Relaxed structures: GaAlNP

In GaAlNP, every P atom was replaced by As or Sb. Each began in the structure of GaAlNP, and the atoms and the lattice relaxed within its symmetry.

GaAlNAs (P3m1), relaxed in PBEsol (VASP):
{"group": "P3m1", "cell": {"a": 3.579, "c": 11.942}, "sites": [["Al", "1a", 0, 0, 0.2455], ["Al", "1c", "2/3", "1/3", 0.9485], ["As", "1a", 0, 0, 0.0428], ["As", "1c", "2/3", "1/3", 0.3373], ["Ga", "1a", 0, 0, 0.7472], ["Ga", "1c", "2/3", "1/3", 0.5428], ["N", "1a", 0, 0, 0.5849], ["N", "1c", "2/3", "1/3", 0.7909]]}

GaAlNSb (P3m1), unstable to distortion according to a learned potential, relaxed in PBEsol (VASP):
{"group": "P3m1", "cell": {"a": 3.14, "c": 16.293}, "sites": [["Al", "1a", 0, 0, 0.2292], ["Al", "1c", "2/3", "1/3", 0.8862], ["Ga", "1a", 0, 0, 0.7281], ["Ga", "1c", "2/3", "1/3", 0.5664], ["N", "1a", 0, 0, 0.6085], ["N", "1c", "2/3", "1/3", 0.7689], ["Sb", "1a", 0, 0, 0.0533], ["Sb", "1c", "2/3", "1/3", 0.3995]]}

GaAlNAs (P3m1), held on the lattice of GaAlNP, relaxed in PBEsol (VASP):
{"group": "P3m1", "cell": {"a": 3.511, "c": 11.62}, "sites": [["Al", "1a", 0, 0, 0.2454], ["Al", "1c", "2/3", "1/3", 0.948], ["As", "1a", 0, 0, 0.0432], ["As", "1c", "2/3", "1/3", 0.339], ["Ga", "1a", 0, 0, 0.7483], ["Ga", "1c", "2/3", "1/3", 0.5442], ["N", "1a", 0, 0, 0.5837], ["N", "1c", "2/3", "1/3", 0.7883]]}
